Crystal record: AgAu3Sn (C2/c)

The starting structure is a calculated one from the Alexandria database (agm005759926).

Method
Our DFT code relaxed the cell in PBEsol, with our DFT code's soft PAW datasets, plane waves to 420 eV, Gaussian smearing of 0.1 eV. A copy was also relaxed with the hybrid HSE06 (our DFT code) and r2SCAN (our DFT code).

Computing times, on virtual CPUs of a shared AMD EPYC server
Method | k-points | One run
PBEsol (our DFT code) | 7×7×6 | 88 s on 1 CPU
r2SCAN (our DFT code) | 7×7×6 | 88 s on 1 CPU
HSE06 (our DFT code) | 7×7×6 | 77 s on 12 CPUs
One run is the wall time to compute the 10-atom cell from scratch, at fixed geometry with those k-points, plus any analysis of its bands, orbitals and charges, which differs between methods.

PBEsol: This metal's shear constants change too much with the k-mesh or smearing to give. HSE06 tends to make a metal's bands too wide and its moments too large, so a GGA is often nearer to measurement. The density of states is a broadened average over interpolated bands, and can be 20% or more from the value at the Fermi level itself.

Properties
Method | Formation energy (eV/atom) | Volume per atom (Å³) | Bulk modulus (GPa) | Density of states at E_F (states/eV per atom)
PBEsol | −0.080 | 18.05 | 127 | 0.29
HSE06 | −0.057 | 18.66 | n/a | 0.24
r2SCAN | −0.032 | 18.66 | 105 | 0.28

It has no band gap in PBEsol. It has none in HSE06 either. BEEF-vdW in the program VASP disagrees on the volume per atom, giving 19.97 Å³. The machine-learned potential PET-OMat-S has no result, as it relaxes the parent to another structure.

Stability
At 0 K, PBEsol finds no imaginary vibration at the zone centre.

Structure
The crystal is monoclinic (C2/c). Its primitive cell in JSON:
{"lattice_angstrom": [[2.5214, -7.3595, 0.0063], [2.5214, 7.3595, 0.0063], [-1.5312, 0.0, 4.8609]], "species": ["Ag", "Ag", "Sn", "Sn", "Au", "Au", "Au", "Au", "Au", "Au"], "fractional": [[0.8539, 0.1461, 0.75], [0.1461, 0.8539, 0.25], [0.648, 0.352, 0.75], [0.352, 0.648, 0.25], [0.4485, 0.5515, 0.75], [0.5515, 0.4485, 0.25], [0.2499, 0.7501, 0.75], [0.7501, 0.2499, 0.25], [0.0495, 0.9505, 0.75], [0.9505, 0.0495, 0.25]]}